Relaxed structures: Ni8Sb

Films of Ni8Sb were cut with (100), (110) or (101) faces. Each has the bulk's composition, and bare surfaces. The in-plane lattice was held at the bulk's, and all atoms relaxed.

The (100) surface of Ni8Sb (I4/mmm), 11.3 Å film, spin-polarized, relaxed in PBEsol:
27
Lattice="7.5131 0 0 0 3.5873 0 0 0 23.1052" pbc="T T F"
Ni 2.358 0 6.644
Ni 5.155 0 6.644
Ni 0 0 6.734
Sb 3.757 1.794 7.619
Ni 1.18 1.794 7.827
Ni 6.333 1.794 7.827
Ni 0 0 9.046
Ni 2.481 0 9.105
Ni 5.032 0 9.105
Ni 1.315 1.794 10.273
Ni 3.757 1.794 10.313
Ni 6.198 1.794 10.273
Sb 0 0 11.553
Ni 2.57 0 11.553
Ni 4.943 0 11.553
Ni 1.315 1.794 12.832
Ni 3.757 1.794 12.792
Ni 6.198 1.794 12.832
Ni 2.481 0 14
Ni 5.032 0 14
Ni 0 0 14.06
Ni 1.18 1.794 15.278
Ni 6.333 1.794 15.278
Sb 3.757 1.794 15.486
Ni 0 0 16.371
Ni 2.358 0 16.461
Ni 5.155 0 16.461

The (110) surface of Ni8Sb (I4/mmm), 10.6 Å film, spin-polarized, relaxed in PBEsol:
18
Lattice="5.6072 0.0001 0 -1.1475 3.3988 0 0 0 21.9783" pbc="T T F"
Ni 0 0 6.549
Ni 3.28 1.107 6.605
Ni 1.18 2.291 6.605
Ni 1.741 0.588 8.348
Sb -0.574 1.699 8.305
Ni 2.718 2.811 8.348
Ni 3.329 1.124 10.148
Ni 1.13 2.275 10.148
Ni 0 0 10.153
Ni 1.704 0.575 11.831
Ni -0.574 1.699 11.825
Ni 2.755 2.823 11.831
Ni 3.292 1.111 13.63
Ni 1.168 2.287 13.63
Sb 0 0 13.673
Ni 1.754 0.592 15.373
Ni -0.574 1.699 15.429
Ni 2.706 2.807 15.373

The (101) surface of Ni8Sb (I4/mmm), 12.9 Å film, spin-polarized, relaxed in PBEsol:
36
Lattice="5.6072 0 0 -0.5738 5.5778 0 0 0 24.9146" pbc="T T F"
Ni 0.583 1.245 6.709
Ni 2.401 2.893 6.709
Ni 3.854 4.87 6.709
Sb 0.636 4.486 7.247
Ni 2.873 0.82 7.675
Ni 4.512 2.636 7.675
Ni 5.064 0.49 8.729
Ni 1.145 2.301 8.721
Ni 2.862 4.203 8.721
Ni 1.697 0.162 9.738
Ni 5.046 3.873 9.738
Ni 3.443 1.953 9.763
Ni 0.013 1.606 10.843
Ni 3.438 5.401 10.843
Sb 1.711 3.516 10.868
Ni 2.29 1.231 11.881
Ni 4.043 3.174 11.881
Ni 0.008 5.053 11.938
Ni 4.582 0.925 12.977
Ni 0.548 2.803 13.034
Ni 2.301 4.746 13.034
Sb 2.879 2.462 14.046
Ni 1.153 0.577 14.072
Ni 4.578 4.372 14.072
Ni 3.467 0.237 15.176
Ni 5.152 2.105 15.176
Ni 1.148 4.024 15.152
Ni 1.728 1.775 16.194
Ni 3.445 3.677 16.194
Ni -0.474 5.488 16.186
Ni 0.079 3.341 17.24
Ni 1.718 5.158 17.24
Sb 3.955 1.491 17.668
Ni 0.736 1.107 18.205
Ni 2.189 3.085 18.206
Ni 4.007 4.732 18.205
